Computed properties of LuGa2Al2 (I4/mmm)

LuGa2Al2 was derived from YbGa2Al2 (I4/mmm) by replacing Yb by Lu.

Method
Structure relaxed by r2SCAN in the program VASP. Also run on that structure: the hybrid HSE06 (VASP). Relaxed separately: PBEsol (VASP) and the machine-learned potential SevenNet-l3i5.

Computing times, on virtual CPUs of a shared Intel Xeon server
Method | k-points | One run
r2SCAN (VASP) | 9×9×9 | 3.3 min on 1 CPU
PBEsol (VASP) | 9×9×9 | 90 s on 1 CPU
revTPSS (VASP) | 9×9×9 | 4.5 min on 2 CPUs
r2SCAN-L (VASP) | 9×9×9 | 62 s on 4 CPUs
HSE06 (VASP) | 8×8×8 | 17 min on 16 CPUs
SevenNet-l3i5 | n/a | under 1 s on 1 CPU
One run is the wall time to compute the 5-atom cell from scratch, at fixed geometry with those k-points, plus any analysis of its bands, orbitals and charges, which differs between methods. HSE06 (VASP) takes its exact exchange from every second k-point along each axis.

r2SCAN: This metal's shear constants change too much with the k-mesh or smearing to give. HSE06 tends to make a metal's bands too wide and its moments too large, so a GGA is often nearer to measurement. The density of states is a broadened average over interpolated bands, and can be 20% or more from the value at the Fermi level itself.

Properties
Property | r2SCAN | HSE06 | PBEsol | SevenNet-l3i5
Formation energy (eV/atom) | −0.341 | n/a | −0.313 | −0.312
Volume per atom (Å³) | 18.32 | n/a | 18.19 | 18.86
Bulk modulus (GPa) | 86 | n/a | n/a | n/a
Density of states at E_F (states/eV per atom) | 0.38 | 0.29 | 0.37 | n/a
Highest phonon at Γ (cm⁻¹) | n/a | n/a | 314 | 261

It has no band gap in r2SCAN, and the states at the Fermi level are mainly Lu d and Ga p. It has none in HSE06 either.

Stability
At 0 K, PBEsol finds almost no stiffness against one strain.

Structure
The crystal is tetragonal (I4/mmm). Its primitive cell in POSCAR format:
LuGa2Al2
1.0
0 -4.0586 0
-4.0586 0 0
2.0293 -2.0293 -5.5616
Al Ga Lu
2 2 1
Direct
0.75 0.75 0.5
0.25 0.25 0.5
0.392 0.608 0.2161
0.608 0.392 0.7839
0 0 0